Rb2WF4Cl2 (C2/m)

The starting structure is a calculated one from the Alexandria database (agm004565667).

How was it computed?
We optimised the atoms and lattice with plane-wave r2SCAN in our DFT code, keeping the symmetry. We then ran r2SCAN+SOC (our DFT code) on the result. For comparison we relaxed it with PBEsol (our DFT code) and the machine-learned potential PET-MAD-S 1.6.

Computing times, on virtual CPUs of a shared AMD EPYC server
Method | k-points | One run
r2SCAN (our DFT code) | 6×6×7 | 81 s on 1 CPU
r2SCAN (VASP) | 6×6×7 | not given
PBEsol (our DFT code) | 6×6×7 | 45 s on 1 CPU
r2SCAN+SOC (our DFT code) | 6×6×7 | 2.6 min on 2 CPUs
PET-MAD-S 1.6 | n/a | under 1 s on 1 CPU
One run is the wall time to compute the 9-atom cell from scratch, at fixed geometry with those k-points, plus any analysis of its bands, orbitals and charges, which differs between methods.

The density of states is a broadened average over interpolated bands, and can be 20% or more from the value at the Fermi level itself.

Where are the atoms?
The crystal is monoclinic (C2/m). Its primitive cell in extended XYZ format, in Å:
9
Lattice="6.0616 -3.1377 0.0583 6.0616 3.1377 0.0583 -0.2826 0 5.06" pbc="T T T"
F 6.608 -1.696 1.245
F 5.232 1.696 3.932
F 5.232 -1.696 3.932
F 6.608 1.696 1.245
Cl 1.952 0 4.161
Cl 9.889 0 1.016
Rb 4.275 0 1.739
Rb 7.566 0 3.438
W 0 0 0

What is known of its stability?
At 0 K, PBEsol finds no imaginary vibration at the zone centre, though PET-MAD-S 1.6 finds it unstable, with imaginary vibration at the zone centre (down to 66i cm⁻¹).

What does the calculation predict?
Property | Method and value
Band gap (eV) | r2SCAN gives 0.00, PBEsol gives 0.00, r2SCAN+SOC gives 0.12
Formation energy (eV/atom) | r2SCAN gives −2.389, PBEsol gives −2.183, PET-MAD-S 1.6 gives −2.419
Volume per atom (Å³) | r2SCAN gives 21.40, PBEsol gives 21.29, PET-MAD-S 1.6 gives 21.28
Bulk modulus (GPa) | PBEsol gives 16
Density of states at E_F (states/eV per atom) | r2SCAN gives 1.12, PBEsol gives 1.19
Shear modulus (GPa) | PBEsol gives 7
Debye temperature from elasticity (K) | PBEsol gives 156

It has no band gap in r2SCAN, and the states at the Fermi level are mainly W d.